Relaxed structures: SrSnS3

Films of SrSnS3 with (010) faces were cut to different thicknesses. Each has the bulk's composition, and bare surfaces. Indices refer to the conventional cell of the ordered crystal (Pnma). The in-plane lattice was held at the bulk's, and all atoms relaxed.

The (010) surface of SrSnS3 (Pnma), 3.9 Å film, relaxed in PBEsol:
20
Lattice="14.1105 0 0 0 8.1142 0 0 0 14.9342" pbc="T T F"
S 11.474 2.079 5.905
S 6.323 3.096 5.911
S 9.692 6.136 5.905
S 0.732 7.154 5.911
S 1.206 3.16 6.447
S 5.85 7.217 6.447
Sr 9.06 3.408 6.859
Sr 12.106 7.465 6.859
Sn 6.046 1.331 7.456
Sn 13.101 2.726 7.479
Sn 1.01 5.388 7.456
Sn 8.065 6.783 7.479
Sr 2.005 0.649 8.075
Sr 5.051 4.706 8.075
S 8.261 0.897 8.487
S 12.905 4.954 8.487
S 13.378 0.961 9.023
S 4.418 1.978 9.029
S 7.788 5.018 9.023
S 2.637 6.035 9.029

The (010) surface of SrSnS3 (Pnma), 3.9 Å film, relaxed in r2SCAN:
20
Lattice="14.1885 0 0 0 8.3236 0 0 0 14.9342" pbc="T T F"
S 11.554 2.151 5.943
S 6.401 3.122 5.906
S 9.729 6.313 5.943
S 0.693 7.284 5.906
S 1.221 3.272 6.468
S 5.873 7.434 6.468
Sr 9.139 3.534 6.902
Sr 12.144 7.696 6.902
Sn 6.104 1.354 7.441
Sn 0.99 5.516 7.441
Sn 13.198 2.808 7.493
Sn 8.085 6.969 7.493
Sr 2.045 0.628 8.032
Sr 5.05 4.789 8.032
S 8.315 0.89 8.466
S 12.967 5.052 8.466
S 13.495 1.04 9.028
S 4.46 2.011 8.991
S 7.787 5.202 9.028
S 2.634 6.173 8.991

The (010) surface of SrSnS3 (Pnma), 5.8 Å film, relaxed in PBEsol:
30
Lattice="14.1105 0 0 0 8.1142 0 0 0 16.8683" pbc="T T F"
S 1.43 2.528 5.162
S 5.625 6.585 5.162
S 5.806 2.533 6.07
S 1.249 6.59 6.07
Sr 3.531 0.5 6.187
Sr 3.524 4.558 6.187
S 11.41 2.538 6.352
S 9.756 6.595 6.352
Sn 13.752 2.529 6.672
Sn 7.414 6.586 6.672
S 7.254 0.284 8.434
Sr 10.568 0.514 8.434
S 13.9 0.717 8.434
S 3.192 2.529 8.434
Sn 5.664 2.533 8.434
S 13.911 4.341 8.434
Sr 10.598 4.571 8.434
S 7.266 4.774 8.434
Sn 1.391 6.59 8.434
S 3.864 6.586 8.434
Sn 13.752 2.529 10.197
Sn 7.414 6.586 10.197
S 11.41 2.538 10.516
S 9.756 6.595 10.516
Sr 3.531 0.5 10.681
Sr 3.524 4.558 10.681
S 5.806 2.533 10.798
S 1.249 6.59 10.798
S 1.43 2.528 11.707
S 5.625 6.585 11.707

The (010) surface of SrSnS3 (Pnma), 5.8 Å film, relaxed in r2SCAN:
30
Lattice="14.1885 0 0 0 8.3236 0 0 0 16.8683" pbc="T T F"
S 1.425 2.596 5.163
S 5.669 6.758 5.163
S 5.867 2.597 6.077
S 1.227 6.759 6.077
Sr 3.548 0.515 6.167
Sr 3.546 4.677 6.167
S 11.486 2.599 6.351
S 9.797 6.761 6.351
Sn 13.825 2.597 6.673
Sn 7.458 6.758 6.673
S 7.27 0.25 8.434
Sr 10.637 0.519 8.434
S 14.009 0.781 8.434
S 3.252 2.596 8.434
Sn 5.713 2.597 8.434
S 14.012 4.412 8.434
Sr 10.645 4.681 8.434
S 7.273 4.943 8.434
Sn 1.381 6.759 8.434
S 3.843 6.757 8.434
Sn 13.825 2.597 10.195
Sn 7.458 6.758 10.195
S 11.486 2.599 10.517
S 9.797 6.761 10.517
Sr 3.548 0.515 10.702
Sr 3.546 4.677 10.702
S 5.867 2.597 10.791
S 1.227 6.759 10.791
S 1.425 2.596 11.705
S 5.669 6.758 11.705

The (010) surface of SrSnS3 (Pnma), 7.7 Å film, relaxed in PBEsol:
40
Lattice="14.1105 0 0 0 8.1142 0 0 0 18.8025" pbc="T T F"
S 11.406 1.876 5.919
S 9.759 5.933 5.919
S 6.898 2.962 6.263
S 1.359 3.609 6.304
S 0.157 7.019 6.263
S 5.696 7.666 6.304
Sr 2.358 0.674 6.943
Sr 4.698 4.731 6.943
Sn 13.284 2.754 6.985
Sn 7.882 6.811 6.985
Sr 9.51 3.487 7.687
Sr 11.655 7.544 7.687
Sn 6.226 1.514 8.067
Sn 0.829 5.571 8.067
S 8.549 0.479 8.492
S 12.617 4.537 8.492
S 14.062 1.165 8.645
S 7.104 5.222 8.645
S 3.98 2.324 8.673
S 3.075 6.381 8.673
S 11.036 1.733 10.13
S 10.13 5.79 10.13
S 7.007 2.892 10.158
S 0.049 6.949 10.158
S 1.493 3.578 10.31
S 5.562 7.635 10.31
Sn 13.281 2.543 10.735
Sn 7.885 6.601 10.735
Sr 2.455 0.57 11.116
Sr 4.6 4.627 11.116
Sn 6.228 1.303 11.818
Sn 0.827 5.36 11.818
Sr 9.413 3.383 11.86
Sr 11.753 7.44 11.86
S 8.414 0.449 12.499
S 13.954 1.095 12.54
S 12.752 4.506 12.499
S 7.212 5.153 12.54
S 4.351 2.181 12.883
S 2.704 6.238 12.883

The (010) surface of SrSnS3 (Pnma), 7.7 Å film, relaxed in r2SCAN:
40
Lattice="14.1885 0 0 0 8.3236 0 0 0 18.8025" pbc="T T F"
S 11.508 1.978 5.933
S 9.774 6.14 5.933
S 6.961 3.093 6.136
S 0.133 7.255 6.136
S 1.333 3.733 6.263
S 5.761 7.894 6.263
Sr 2.353 0.687 6.901
Sr 4.741 4.849 6.901
Sn 13.378 2.851 7.018
Sn 7.905 7.013 7.018
Sr 9.55 3.639 7.62
Sr 11.732 7.801 7.62
Sn 6.321 1.617 7.9
Sn 0.773 5.778 7.9
S 8.566 0.556 8.4
S 12.716 4.718 8.4
S 4.083 2.328 8.566
S 3.011 6.489 8.566
S 14.153 1.25 8.662
S 7.13 5.412 8.662
S 7.059 2.912 10.141
S 0.035 7.073 10.141
S 11.177 1.834 10.236
S 10.105 5.996 10.236
S 1.472 3.606 10.403
S 5.622 7.768 10.403
Sn 13.415 2.545 10.902
Sn 7.867 6.707 10.902
Sr 2.456 0.523 11.183
Sr 4.638 4.684 11.183
Sn 6.284 1.31 11.784
Sn 0.811 5.472 11.784
Sr 9.447 3.475 11.901
Sr 11.836 7.636 11.901
S 8.427 0.429 12.54
S 12.856 4.591 12.54
S 14.055 1.069 12.667
S 7.228 5.231 12.667
S 4.414 2.184 12.869
S 2.68 6.346 12.869
